Relaxed structures: CoCuAl5

A uniaxial stress strained CoCuAl5 along [010]. Positive strain is tensile. Indices refer to the conventional cell of the ordered crystal (Cm). The atoms and the rest of the lattice relaxed, so that the only stress is the imposed one.

CoCuAl5 (Cm), relaxed in LDA (CP2K):
{"group": "Cm", "cell": {"a": 11.821, "b": 2.67, "c": 6.271, "beta": 104.5}, "sites": [["Al", "2a", 0.0829, 0.5, 0.7478], ["Al", "2a", 0.1424, 0, 0.4083], ["Al", "2a", 0.2551, 0.5, 0.1336], ["Al", "2a", 0.3517, 0.5, 0.5722], ["Al", "2a", 0.4496, 0.5, 0.9904], ["Co", "2a", 0.2638, 0, 0.8127], ["Cu", "2a", 0.4544, 0, 0.335]]}

CoCuAl5 (Cm), -1.2% uniaxial strain along [010], relaxed in r2SCAN (VASP):
{"group": "Cm", "cell": {"a": 11.957, "b": 2.664, "c": 6.362, "beta": 104.21}, "sites": [["Al", "2a", 0.0816, 0.5, 0.7477], ["Al", "2a", 0.1441, 0, 0.4114], ["Al", "2a", 0.2557, 0.5, 0.1344], ["Al", "2a", 0.3531, 0.5, 0.5728], ["Al", "2a", 0.4477, 0.5, 0.9884], ["Co", "2a", 0.2625, 0, 0.8118], ["Cu", "2a", 0.4554, 0, 0.3335]]}

CoCuAl5 (Cm), -1.2% uniaxial strain along [010], relaxed in PBEsol (VASP):
{"group": "Cm", "cell": {"a": 11.929, "b": 2.67, "c": 6.394, "beta": 104.96}, "sites": [["Al", "2a", 0.0827, 0.5, 0.747], ["Al", "2a", 0.1419, 0, 0.4069], ["Al", "2a", 0.2541, 0.5, 0.1323], ["Al", "2a", 0.3529, 0.5, 0.5741], ["Al", "2a", 0.4509, 0.5, 0.9923], ["Co", "2a", 0.2646, 0, 0.8125], ["Cu", "2a", 0.4528, 0, 0.3349]]}

CoCuAl5 (Cm), -1.2% uniaxial strain along [010], relaxed in LDA (CP2K):
{"group": "Cm", "cell": {"a": 11.829, "b": 2.639, "c": 6.301, "beta": 104.41}, "sites": [["Al", "2a", 0.0828, 0.5, 0.7484], ["Al", "2a", 0.1427, 0, 0.4087], ["Al", "2a", 0.2549, 0.5, 0.1332], ["Al", "2a", 0.3524, 0.5, 0.5728], ["Al", "2a", 0.4492, 0.5, 0.9899], ["Co", "2a", 0.2638, 0, 0.8123], ["Cu", "2a", 0.4542, 0, 0.3347]]}

CoCuAl5 (Cm), +1.2% uniaxial strain along [010], relaxed in r2SCAN (VASP):
{"group": "Cm", "cell": {"a": 11.914, "b": 2.728, "c": 6.321, "beta": 104.43}, "sites": [["Al", "2a", 0.0816, 0.5, 0.746], ["Al", "2a", 0.1435, 0, 0.4106], ["Al", "2a", 0.2556, 0.5, 0.1347], ["Al", "2a", 0.3522, 0.5, 0.5723], ["Al", "2a", 0.449, 0.5, 0.9898], ["Co", "2a", 0.2629, 0, 0.8132], ["Cu", "2a", 0.4552, 0, 0.3333]]}

CoCuAl5 (Cm), +1.2% uniaxial strain along [010], relaxed in PBEsol (VASP):
{"group": "Cm", "cell": {"a": 11.899, "b": 2.735, "c": 6.343, "beta": 105.3}, "sites": [["Al", "2a", 0.0827, 0.5, 0.7455], ["Al", "2a", 0.1414, 0, 0.4065], ["Al", "2a", 0.2543, 0.5, 0.1329], ["Al", "2a", 0.3519, 0.5, 0.5733], ["Al", "2a", 0.4521, 0.5, 0.9935], ["Co", "2a", 0.265, 0, 0.8137], ["Cu", "2a", 0.4525, 0, 0.3347]]}

CoCuAl5 (Cm), +1.2% uniaxial strain along [010], relaxed in LDA (CP2K):
{"group": "Cm", "cell": {"a": 11.802, "b": 2.703, "c": 6.248, "beta": 104.63}, "sites": [["Al", "2a", 0.0829, 0.5, 0.7471], ["Al", "2a", 0.1422, 0, 0.4081], ["Al", "2a", 0.2552, 0.5, 0.1339], ["Al", "2a", 0.3512, 0.5, 0.5719], ["Al", "2a", 0.4502, 0.5, 0.9909], ["Co", "2a", 0.264, 0, 0.8134], ["Cu", "2a", 0.4542, 0, 0.3347]]}

CoCuAl5 (Cm), +2.4% uniaxial strain along [010], relaxed in r2SCAN (VASP):
{"group": "Cm", "cell": {"a": 11.873, "b": 2.761, "c": 6.31, "beta": 104.69}, "sites": [["Al", "2a", 0.0816, 0.5, 0.7448], ["Al", "2a", 0.1431, 0, 0.41], ["Al", "2a", 0.2553, 0.5, 0.1347], ["Al", "2a", 0.3519, 0.5, 0.5725], ["Al", "2a", 0.4503, 0.5, 0.9909], ["Co", "2a", 0.2634, 0, 0.8143], ["Cu", "2a", 0.4545, 0, 0.3328]]}

CoCuAl5 (Cm), +2.4% uniaxial strain along [010], relaxed in PBEsol (VASP):
{"group": "Cm", "cell": {"a": 11.872, "b": 2.767, "c": 6.324, "beta": 105.58}, "sites": [["Al", "2a", 0.0469, 0, 0.0057], ["Al", "2a", 0.1484, 0, 0.4268], ["Al", "2a", 0.2459, 0, 0.867], ["Al", "2a", 0.359, 0.5, 0.5937], ["Al", "2a", 0.4172, 0, 0.2555], ["Co", "2a", 0.2345, 0.5, 0.1852], ["Cu", "2a", 0.0481, 0.5, 0.6662]]}

CoCuAl5 (Cm), +2.4% uniaxial strain along [010], relaxed in LDA (CP2K):
{"group": "Cm", "cell": {"a": 11.772, "b": 2.735, "c": 6.231, "beta": 104.88}, "sites": [["Al", "2a", 0.0829, 0.5, 0.746], ["Al", "2a", 0.1418, 0, 0.4078], ["Al", "2a", 0.2551, 0.5, 0.134], ["Al", "2a", 0.3509, 0.5, 0.5719], ["Al", "2a", 0.4512, 0.5, 0.9918], ["Co", "2a", 0.2644, 0, 0.8144], ["Cu", "2a", 0.4537, 0, 0.3341]]}

CoCuAl5 (Cm), +2.4% uniaxial strain along [010], other dimensions held, relaxed in r2SCAN (VASP):
{"group": "Cm", "cell": {"a": 11.942, "b": 2.761, "c": 6.337, "beta": 104.28}, "sites": [["Al", "2a", 0.0819, 0.5, 0.7456], ["Al", "2a", 0.1434, 0, 0.4111], ["Al", "2a", 0.2558, 0.5, 0.1349], ["Al", "2a", 0.3518, 0.5, 0.5721], ["Al", "2a", 0.4489, 0.5, 0.9894], ["Co", "2a", 0.2628, 0, 0.8139], ["Cu", "2a", 0.4554, 0, 0.333]]}

CoCuAl5 (Cm), +2.4% uniaxial strain along [010], other dimensions held, relaxed in PBEsol (VASP):
{"group": "Cm", "cell": {"a": 11.916, "b": 2.767, "c": 6.368, "beta": 105.1}, "sites": [["Al", "2a", 0.0831, 0.5, 0.7451], ["Al", "2a", 0.1413, 0, 0.407], ["Al", "2a", 0.2544, 0.5, 0.1329], ["Al", "2a", 0.3516, 0.5, 0.5731], ["Al", "2a", 0.4519, 0.5, 0.9931], ["Co", "2a", 0.2649, 0, 0.8142], ["Cu", "2a", 0.4528, 0, 0.3345]]}

CoCuAl5 (Cm), +2.4% uniaxial strain along [010], other dimensions held, relaxed in LDA (CP2K):
{"group": "Cm", "cell": {"a": 11.821, "b": 2.735, "c": 6.271, "beta": 104.51}, "sites": [["Al", "2a", 0.0833, 0.5, 0.7467], ["Al", "2a", 0.1419, 0, 0.4086], ["Al", "2a", 0.2553, 0.5, 0.1339], ["Al", "2a", 0.3508, 0.5, 0.5717], ["Al", "2a", 0.4501, 0.5, 0.9907], ["Co", "2a", 0.2641, 0, 0.814], ["Cu", "2a", 0.4544, 0, 0.3345]]}
